Tetragonal Ni5Zn4Si from first principles

Ni5Zn4Si was built from Ni5Zn4Ge (P4/mmm) by replacing Ge by Si.

The geometry is from PBE (VASP, 500 eV cutoff) under symmetry constraints. Values from the machine-learned potential PET-OMat-S follow a separate relaxation.

Computing times, on virtual CPUs of a shared server
Method | k-points | One run
PBE (VASP) | 10×10×2 | 3.5 min on 1 CPU
revTPSS (VASP) | 10×10×2 | 13 min on 2 CPUs
PET-OMat-S | n/a | under 1 s on 1 CPU
One run is the wall time to compute the 10-atom cell from scratch, at fixed geometry with those k-points, plus any analysis of its bands, orbitals and charges, which differs between methods.

The cell's proportions changed by 25% as it relaxed. The density of states is a broadened average over interpolated bands, and can be 20% or more from the value at the Fermi level itself. The properties listed below are for a state with no moment on Ni.

Property | PBE | PET-OMat-S
Formation energy (eV/atom) | −0.310 | −0.311
Volume per atom (Å³) | 11.97 | 11.87
Bulk modulus (GPa) | n/a | 149
Density of states at E_F (states/eV per atom) | 0.38 | n/a

It has no band gap in PBE, and the states at the Fermi level are mainly Ni d.

At 0 K, PET-OMat-S finds no imaginary vibration at the zone centre.

data_Ni5Zn4Si
_symmetry_space_group_name_H-M 'P4/mmm'
_symmetry_Int_Tables_number 123
_cell_length_a 2.728
_cell_length_b 2.728
_cell_length_c 16.095
_cell_angle_alpha 90
_cell_angle_beta 90
_cell_angle_gamma 90
loop_
_atom_site_label
_atom_site_fract_x
_atom_site_fract_y
_atom_site_fract_z
Ni1 0.5 0.5 0.0849
Ni2 0.5 0.5 0.297
Ni3 0.5 0.5 0.5
Zn1 0 0 0.1957
Zn2 0 0 0.3987
Si1 0 0 0